Relaxed structures: YIn3N4

The amount of C in YIn3N4 was varied, by putting it in place of one N atom (next to 6 In) in cells of 32, 16 and 8 atoms. In each cell the atoms and the lattice relaxed.

C substituting for N (next to 6 In) in YIn3N4 (Pm-3m), 6.25% C, relaxed in r2SCAN (VASP):
{"group": "Im-3m", "cell": {"a": 9.484}, "sites": [["C", "2a", 0, 0, 0], ["In", "12d", 0, 0.25, 0.5], ["In", "12e", 0, 0, 0.25], ["N", "6b", 0, 0, 0.5], ["N", "24h", 0, 0.2518, 0.2518], ["Y", "8c", 0.25, 0.25, 0.25]]}

C substituting for N (next to 6 In) in YIn3N4 (Pm-3m), 6.25% C, relaxed in PBEsol (Quantum ESPRESSO):
{"group": "Im-3m", "cell": {"a": 9.432}, "sites": [["C", "2a", 0, 0, 0], ["In", "12d", 0, 0.25, 0.5], ["In", "12e", 0, 0, 0.2499], ["N", "6b", 0, 0, 0.5], ["N", "24h", 0, 0.2517, 0.2517], ["Y", "8c", 0.25, 0.25, 0.25]]}

C substituting for N (next to 6 In) in YIn3N4 (Pm-3m), 12.5% C, relaxed in r2SCAN (VASP):
{"group": "Fm-3m", "cell": {"a": 9.503}, "sites": [["C", "4a", 0, 0, 0], ["In", "24e", 0, 0, 0.2493], ["N", "4b", 0, 0, 0.5], ["N", "24d", 0, 0.25, 0.25], ["Y", "8c", 0.25, 0.25, 0.25]]}

C substituting for N (next to 6 In) in YIn3N4 (Pm-3m), 12.5% C, relaxed in PBEsol (Quantum ESPRESSO):
{"group": "Fm-3m", "cell": {"a": 9.449}, "sites": [["C", "4a", 0, 0, 0], ["In", "24e", 0, 0, 0.2493], ["N", "4b", 0, 0, 0.5], ["N", "24d", 0, 0.25, 0.25], ["Y", "8c", 0.25, 0.25, 0.25]]}

C substituting for N (next to 6 In) in YIn3N4 (Pm-3m), 25% C, relaxed in r2SCAN (VASP):
{"group": "Pm-3m", "cell": {"a": 4.766}, "sites": [["C", "1a", 0, 0, 0], ["In", "3d", 0, 0, 0.5], ["N", "3c", 0, 0.5, 0.5], ["Y", "1b", 0.5, 0.5, 0.5]]}

C substituting for N (next to 6 In) in YIn3N4 (Pm-3m), 25% C, relaxed in PBEsol (Quantum ESPRESSO):
{"group": "Pm-3m", "cell": {"a": 4.737}, "sites": [["C", "1a", 0, 0, 0], ["In", "3d", 0, 0, 0.5], ["N", "3c", 0, 0.5, 0.5], ["Y", "1b", 0.5, 0.5, 0.5]]}

C substituting for N (next to 6 In) in YIn3N4 (Pm-3m), 25% C, relaxed in LDA (ABINIT):
{"group": "Pm-3m", "cell": {"a": 4.701}, "sites": [["C", "1a", 0, 0, 0], ["In", "3d", 0, 0, 0.5], ["N", "3c", 0, 0.5, 0.5], ["Y", "1b", 0.5, 0.5, 0.5]]}
